Relaxed structures: Cd2MgZnTe4

In Cd2MgZnTe4, every Te atom was replaced by S or Se. Each began in the structure of Cd2MgZnTe4, and the atoms and the lattice relaxed within its symmetry.

Cd2MgZnTe4 (P2221), relaxed in PBEsol (VASP):
{"group": "P222_1", "cell": {"a": 6.384, "b": 12.757, "c": 6.348}, "sites": [["Cd", "2c", 0, 0.1297, 0.75], ["Cd", "2d", 0.5, 0.3785, 0.75], ["Mg", "2d", 0.5, 0.1291, 0.25], ["Te", "2a", 0.2555, 0, 0], ["Te", "2b", 0.2293, 0.5, 0], ["Te", "4e", 0.241, 0.2587, 0.4849], ["Zn", "2c", 0, 0.3803, 0.25]]}
